Relaxed structures: Ni4ZnO8

One point defect at a time was put into Ni4ZnO8: O vacancy (3-fold site); Zn-on-Ni antisite (site 2 of 2); Li interstitial. The perfect cell has 26 atoms. Its lattice was held, and the atoms relaxed.

A neutral O vacancy (3-fold site) in Ni4ZnO8 (R-3m), 26-atom cell, spin-polarized, not the ground state, relaxed in r2SCAN:
{"group": "R3m", "cell": {"a": 5.647, "c": 29.552}, "sites": [["Ni", "3a", 0, 0, 0.2494], ["Ni", "3a", 0, 0, 0.749], ["Ni", "9b", 0.0003, 0.5002, 0.7498], ["Ni", "9b", 0.009, 0.5045, 0.251], ["O", "3a", 0, 0, 0.115], ["O", "3a", 0, 0, 0.3846], ["O", "3a", 0, 0, 0.6232], ["O", "9b", 0.0229, 0.5115, 0.1169], ["O", "9b", 0.0233, 0.5117, 0.6151], ["O", "9b", 0.1771, 0.3542, 0.2164], ["O", "9b", 0.179, 0.3581, 0.7159], ["Zn", "3a", 0, 0, 0.5007], ["Zn", "3a", 0, 0, 0.9983]]}

A neutral Zn-on-Ni antisite (site 2 of 2) in Ni4ZnO8 (R-3m), 26-atom cell, spin-polarized, not the ground state, relaxed in r2SCAN:
{"group": "C2/m", "cell": {"a": 9.781, "b": 5.647, "c": 10.376, "beta": 108.31}, "sites": [["Ni", "2a", 0, 0, 0], ["Ni", "2b", 0, 0.5, 0], ["Ni", "2c", 0, 0, 0.5], ["Ni", "4e", 0.25, 0.25, 0], ["Ni", "4f", 0.25, 0.25, 0.5], ["O", "4i", 0.1348, 0, 0.9044], ["O", "4i", 0.1432, 0.5, 0.4013], ["O", "4i", 0.1451, 0.5, 0.8979], ["O", "4i", 0.1492, 0, 0.3943], ["O", "8j", 0.1227, 0.2328, 0.1006], ["O", "8j", 0.1269, 0.2378, 0.6029], ["Zn", "2d", 0, 0.5, 0.5], ["Zn", "4i", 0.2448, 0.5, 0.7471]]}

A neutral Zn-on-Ni antisite (site 2 of 2) in Ni4ZnO8 (R-3m), 26-atom cell, spin-polarized, not the ground state, relaxed in PBEsol (doubtful):
{"group": "C2/m", "cell": {"a": 9.766, "b": 5.638, "c": 10.316, "beta": 108.39}, "sites": [["Ni", "2a", 0, 0, 0], ["Ni", "2b", 0, 0.5, 0], ["Ni", "2c", 0, 0, 0.5], ["Ni", "4e", 0.25, 0.25, 0], ["Ni", "4f", 0.25, 0.25, 0.5], ["O", "4i", 0.1347, 0, 0.9043], ["O", "4i", 0.1436, 0.5, 0.4006], ["O", "4i", 0.1441, 0.5, 0.8977], ["O", "4i", 0.1473, 0, 0.3953], ["O", "8j", 0.1216, 0.2358, 0.1002], ["O", "8j", 0.1278, 0.237, 0.6048], ["Zn", "2d", 0, 0.5, 0.5], ["Zn", "4i", 0.242, 0.5, 0.7454]]}

A neutral Li interstitial in Ni4ZnO8 (R-3m), 26-atom cell, spin-polarized, not the ground state, relaxed in r2SCAN:
{"group": "C2/m", "cell": {"a": 9.781, "b": 5.647, "c": 10.376, "beta": 108.31}, "sites": [["Li", "2c", 0, 0, 0.5], ["Ni", "4i", 0.2464, 0.5, 0.2455], ["Ni", "4i", 0.2498, 0, 0.2543], ["Ni", "8j", 0.0009, 0.2499, 0.7492], ["O", "4i", 0.1042, 0, 0.3548], ["O", "4i", 0.1056, 0.5, 0.352], ["O", "4i", 0.1068, 0, 0.8513], ["O", "4i", 0.109, 0.5, 0.8475], ["O", "8j", 0.1242, 0.2613, 0.6443], ["O", "8j", 0.1261, 0.2299, 0.1514], ["Zn", "2a", 0, 0, 0], ["Zn", "2d", 0, 0.5, 0.5]]}

A neutral Li interstitial in Ni4ZnO8 (R-3m), 26-atom cell, spin-polarized, not the ground state, relaxed in PBEsol:
{"group": "C2/m", "cell": {"a": 9.766, "b": 5.638, "c": 10.316, "beta": 108.39}, "sites": [["Li", "2c", 0, 0, 0.5], ["Ni", "4i", 0.2456, 0.5, 0.2451], ["Ni", "4i", 0.2491, 0, 0.2546], ["Ni", "8j", 0.0018, 0.2498, 0.7496], ["O", "4i", 0.1065, 0.5, 0.3516], ["O", "4i", 0.1067, 0, 0.3528], ["O", "4i", 0.1095, 0, 0.8517], ["O", "4i", 0.1138, 0.5, 0.8456], ["O", "8j", 0.1251, 0.2586, 0.6434], ["O", "8j", 0.1262, 0.2323, 0.1505], ["Zn", "2a", 0, 0, 0], ["Zn", "2d", 0, 0.5, 0.5]]}
